Relaxed structures: Co6Ni7Cu

The amount of Zn in Co6Ni7Cu was varied, by putting it in place of one Co atom (site 1 of 6) in cells of 56 and 14 atoms. In each cell the atoms and the lattice relaxed.

Co6Ni7Cu (P3m1), spin-polarized, relaxed in r2SCAN (our DFT code):
{"group": "P3m1", "cell": {"a": 2.467, "c": 28.31}, "sites": [["Co", "1b", "1/3", "2/3", 0.035], ["Co", "1b", "1/3", "2/3", 0.465], ["Co", "1b", "1/3", "2/3", 0.6088], ["Co", "1c", "2/3", "1/3", 0.3962], ["Co", "1c", "2/3", "1/3", 0.6781], ["Co", "1c", "2/3", "1/3", 0.8214], ["Cu", "1b", "1/3", "2/3", 0.3214], ["Ni", "1b", "1/3", "2/3", 0.1772], ["Ni", "1b", "1/3", "2/3", 0.75], ["Ni", "1b", "1/3", "2/3", 0.8922], ["Ni", "1c", "2/3", "1/3", 0.1057], ["Ni", "1c", "2/3", "1/3", 0.2479], ["Ni", "1c", "2/3", "1/3", 0.537], ["Ni", "1c", "2/3", "1/3", 0.9641]]}

Co6Ni7Cu (P3m1), spin-polarized, relaxed in BLYP (VASP):
{"group": "P3m1", "cell": {"a": 2.534, "c": 28.985}, "sites": [["Co", "1b", "1/3", "2/3", 0.0343], ["Co", "1b", "1/3", "2/3", 0.4658], ["Co", "1b", "1/3", "2/3", 0.6094], ["Co", "1c", "2/3", "1/3", 0.3976], ["Co", "1c", "2/3", "1/3", 0.6783], ["Co", "1c", "2/3", "1/3", 0.821], ["Cu", "1b", "1/3", "2/3", 0.3221], ["Ni", "1b", "1/3", "2/3", 0.1765], ["Ni", "1b", "1/3", "2/3", 0.7499], ["Ni", "1b", "1/3", "2/3", 0.8914], ["Ni", "1c", "2/3", "1/3", 0.1044], ["Ni", "1c", "2/3", "1/3", 0.2479], ["Ni", "1c", "2/3", "1/3", 0.5376], ["Ni", "1c", "2/3", "1/3", 0.9639]]}

Co6Ni7Cu (P3m1), spin-polarized, relaxed in r2SCAN+rVV10 (our DFT code):
{"group": "P3m1", "cell": {"a": 2.459, "c": 28.204}, "sites": [["Co", "1b", "1/3", "2/3", 0.035], ["Co", "1b", "1/3", "2/3", 0.465], ["Co", "1b", "1/3", "2/3", 0.6088], ["Co", "1c", "2/3", "1/3", 0.3961], ["Co", "1c", "2/3", "1/3", 0.6782], ["Co", "1c", "2/3", "1/3", 0.8214], ["Cu", "1b", "1/3", "2/3", 0.3214], ["Ni", "1b", "1/3", "2/3", 0.1772], ["Ni", "1b", "1/3", "2/3", 0.75], ["Ni", "1b", "1/3", "2/3", 0.8922], ["Ni", "1c", "2/3", "1/3", 0.1057], ["Ni", "1c", "2/3", "1/3", 0.2479], ["Ni", "1c", "2/3", "1/3", 0.537], ["Ni", "1c", "2/3", "1/3", 0.9641]]}

Co6Ni7Cu (P3m1), spin-polarized, relaxed in OFR2 (VASP):
{"group": "P3m1", "cell": {"a": 2.454, "c": 28.072}, "sites": [["Co", "1b", "1/3", "2/3", 0.0346], ["Co", "1b", "1/3", "2/3", 0.4653], ["Co", "1b", "1/3", "2/3", 0.6089], ["Co", "1c", "2/3", "1/3", 0.3966], ["Co", "1c", "2/3", "1/3", 0.6782], ["Co", "1c", "2/3", "1/3", 0.8211], ["Cu", "1b", "1/3", "2/3", 0.3219], ["Ni", "1b", "1/3", "2/3", 0.177], ["Ni", "1b", "1/3", "2/3", 0.7499], ["Ni", "1b", "1/3", "2/3", 0.8918], ["Ni", "1c", "2/3", "1/3", 0.1052], ["Ni", "1c", "2/3", "1/3", 0.2483], ["Ni", "1c", "2/3", "1/3", 0.5372], ["Ni", "1c", "2/3", "1/3", 0.964]]}

Zn substituting for Co (site 1 of 6) in Co6Ni7Cu (P3m1), 4.17% Zn, spin-polarized, relaxed in r2SCAN (our DFT code):
{"group": "P3m1", "cell": {"a": 4.94, "c": 28.348}, "sites": [["Co", "1a", 0, 0, 0.4652], ["Co", "1a", 0, 0, 0.6087], ["Co", "1c", "2/3", "1/3", 0.3965], ["Co", "1c", "2/3", "1/3", 0.6779], ["Co", "1c", "2/3", "1/3", 0.8211], ["Co", "3d", 0, 0.5, 0.4652], ["Co", "3d", 0.0011, 0.5005, 0.035], ["Co", "3d", 0.1666, 0.3333, 0.6779], ["Co", "3d", 0.1666, 0.3333, 0.8209], ["Co", "3d", 0.1667, 0.3333, 0.3965], ["Co", "3d", 0.5, 0, 0.6087], ["Cu", "1a", 0, 0, 0.3218], ["Cu", "3d", 0.0001, 0.5, 0.3218], ["Ni", "1a", 0, 0, 0.1778], ["Ni", "1a", 0, 0, 0.7497], ["Ni", "1a", 0, 0, 0.8918], ["Ni", "1c", "2/3", "1/3", 0.1058], ["Ni", "1c", "2/3", "1/3", 0.2483], ["Ni", "1c", "2/3", "1/3", 0.537], ["Ni", "1c", "2/3", "1/3", 0.9639], ["Ni", "3d", 0, 0.5, 0.7496], ["Ni", "3d", 0.1666, 0.3332, 0.2484], ["Ni", "3d", 0.1667, 0.3333, 0.537], ["Ni", "3d", 0.1679, 0.3358, 0.1069], ["Ni", "3d", 0.1684, 0.3367, 0.9628], ["Ni", "3d", 0.5003, 0.0005, 0.1779], ["Ni", "3d", 0.5004, 0.0007, 0.8914], ["Zn", "1a", 0, 0, 0.0347]]}

Zn substituting for Co (site 1 of 6) in Co6Ni7Cu (P3m1), 4.17% Zn, spin-polarized, relaxed in PBEsol (our DFT code):
{"group": "P3m1", "cell": {"a": 4.916, "c": 28.074}, "sites": [["Co", "1a", 0, 0, 0.4655], ["Co", "1a", 0, 0, 0.6087], ["Co", "1c", "2/3", "1/3", 0.3968], ["Co", "1c", "2/3", "1/3", 0.678], ["Co", "1c", "2/3", "1/3", 0.8208], ["Co", "3d", 0, 0.5, 0.6087], ["Co", "3d", 0, 0.5, 0.4655], ["Co", "3d", 0.1666, 0.3333, 0.6781], ["Co", "3d", 0.1667, 0.3333, 0.3968], ["Co", "3d", 0.1667, 0.3333, 0.8205], ["Co", "3d", 0.5002, 0.0003, 0.0346], ["Cu", "1a", 0, 0, 0.3224], ["Cu", "3d", 0.0001, 0.5, 0.3223], ["Ni", "1a", 0, 0, 0.1775], ["Ni", "1a", 0, 0, 0.7495], ["Ni", "1a", 0, 0, 0.8913], ["Ni", "1c", "2/3", "1/3", 0.1052], ["Ni", "1c", "2/3", "1/3", 0.249], ["Ni", "1c", "2/3", "1/3", 0.5371], ["Ni", "1c", "2/3", "1/3", 0.9639], ["Ni", "3d", 0.1666, 0.3332, 0.2488], ["Ni", "3d", 0.1667, 0.3334, 0.5371], ["Ni", "3d", 0.168, 0.3359, 0.1064], ["Ni", "3d", 0.168, 0.336, 0.9628], ["Ni", "3d", 0.5001, 0.0002, 0.7495], ["Ni", "3d", 0.5003, 0.0006, 0.1778], ["Ni", "3d", 0.5003, 0.0007, 0.891], ["Zn", "1a", 0, 0, 0.0346]]}

Zn substituting for Co (site 1 of 6) in Co6Ni7Cu (P3m1), 4.17% Zn, spin-polarized, relaxed in r2SCAN+rVV10 (our DFT code):
{"group": "P3m1", "cell": {"a": 4.923, "c": 28.239}, "sites": [["Co", "1a", 0, 0, 0.4652], ["Co", "1a", 0, 0, 0.6087], ["Co", "1c", "2/3", "1/3", 0.3963], ["Co", "1c", "2/3", "1/3", 0.678], ["Co", "1c", "2/3", "1/3", 0.8211], ["Co", "3d", 0, 0.5, 0.4652], ["Co", "3d", 0.001, 0.5005, 0.035], ["Co", "3d", 0.1666, 0.3333, 0.6779], ["Co", "3d", 0.1666, 0.3333, 0.8209], ["Co", "3d", 0.1667, 0.3333, 0.3964], ["Co", "3d", 0.5, 0, 0.6086], ["Cu", "1a", 0, 0, 0.3218], ["Cu", "3d", 0.0001, 0.5, 0.3218], ["Ni", "1a", 0, 0, 0.1778], ["Ni", "1a", 0, 0, 0.7497], ["Ni", "1a", 0, 0, 0.8918], ["Ni", "1c", "2/3", "1/3", 0.1058], ["Ni", "1c", "2/3", "1/3", 0.2484], ["Ni", "1c", "2/3", "1/3", 0.537], ["Ni", "1c", "2/3", "1/3", 0.9639], ["Ni", "3d", 0, 0.5, 0.7496], ["Ni", "3d", 0.1666, 0.3332, 0.2484], ["Ni", "3d", 0.1667, 0.3333, 0.537], ["Ni", "3d", 0.1678, 0.3357, 0.1069], ["Ni", "3d", 0.1683, 0.3366, 0.9629], ["Ni", "3d", 0.5002, 0.0005, 0.1779], ["Ni", "3d", 0.5003, 0.0007, 0.8914], ["Zn", "1a", 0, 0, 0.0347]]}

Zn substituting for Co (site 1 of 6) in Co6Ni7Cu (P3m1), 16.7% Zn, spin-polarized, relaxed in r2SCAN (our DFT code):
14
Lattice="2.4828 0 0 -1.2414 2.1502 0 0 0 28.3283" pbc="T T T"
Zn 0 1.433 0.986
Ni 1.241 0.717 3.064
Ni 0 1.433 5.072
Ni 1.241 0.717 7.054
Cu 0 1.433 9.133
Co 1.241 0.717 11.243
Co 0 1.433 13.184
Ni 1.241 0.717 15.215
Co 0 1.433 17.24
Co 1.241 0.717 19.193
Ni 0 1.433 21.22
Co 1.241 0.717 23.235
Ni 0 1.433 25.221
Ni 1.241 0.717 27.238

Zn substituting for Co (site 1 of 6) in Co6Ni7Cu (P3m1), 16.7% Zn, spin-polarized, relaxed in PBEsol (our DFT code):
14
Lattice="2.4699 0 0 -1.235 2.139 0 0 0 28.1087" pbc="T T T"
Zn 0 1.426 0.973
Ni 1.235 0.713 3.034
Ni 0 1.426 5.037
Ni 1.235 0.713 7.025
Cu 0 1.426 9.083
Co 1.235 0.713 11.168
Co 0 1.426 13.092
Ni 1.235 0.713 15.097
Co 0 1.426 17.101
Co 1.235 0.713 19.045
Ni 0 1.426 21.045
Co 1.235 0.713 23.037
Ni 0 1.426 25.005
Ni 1.235 0.713 27.019

Zn substituting for Co (site 1 of 6) in Co6Ni7Cu (P3m1), 16.7% Zn, spin-polarized, relaxed in BLYP (VASP):
14
Lattice="2.5529 0 0 -1.2765 2.2109 0 0 0 29.0564" pbc="T T T"
Zn 0 1.474 0.994
Ni 1.276 0.737 3.131
Ni 0 1.474 5.204
Ni 1.276 0.737 7.259
Cu 0 1.474 9.403
Co 1.276 0.737 11.581
Co 0 1.474 13.548
Ni 1.276 0.737 15.622
Co 0 1.474 17.692
Co 1.276 0.737 19.679
Ni 0 1.474 21.747
Co 1.276 0.737 23.8
Ni 0 1.474 25.824
Ni 1.276 0.737 27.91

Zn substituting for Co (site 1 of 6) in Co6Ni7Cu (P3m1), 16.7% Zn, spin-polarized, relaxed in r2SCAN+rVV10 (our DFT code):
14
Lattice="2.4741 0 0 -1.2371 2.1427 0 0 0 28.2258" pbc="T T T"
Zn 0 1.428 0.984
Ni 1.237 0.714 3.054
Ni 0 1.428 5.054
Ni 1.237 0.714 7.032
Cu 0 1.428 9.099
Co 1.237 0.714 11.198
Co 0 1.428 13.135
Ni 1.237 0.714 15.158
Co 0 1.428 17.175
Co 1.237 0.714 19.124
Ni 0 1.428 21.144
Co 1.237 0.714 23.152
Ni 0 1.428 25.132
Ni 1.237 0.714 27.141

Zn substituting for Co (site 1 of 6) in Co6Ni7Cu (P3m1), 16.7% Zn, spin-polarized, relaxed in OFR2 (VASP):
14
Lattice="2.4693 0 0 -1.2346 2.1385 0 0 0 28.1414" pbc="T T T"
Zn 0 1.426 0.973
Ni 1.235 0.713 3.041
Ni 0 1.426 5.047
Ni 1.235 0.713 7.036
Cu 0 1.426 9.099
Co 1.235 0.713 11.183
Co 0 1.426 13.106
Ni 1.235 0.713 15.115
Co 0 1.426 17.122
Co 1.235 0.713 19.061
Ni 0 1.426 21.068
Co 1.235 0.713 23.063
Ni 0 1.426 25.031
Ni 1.235 0.713 27.045
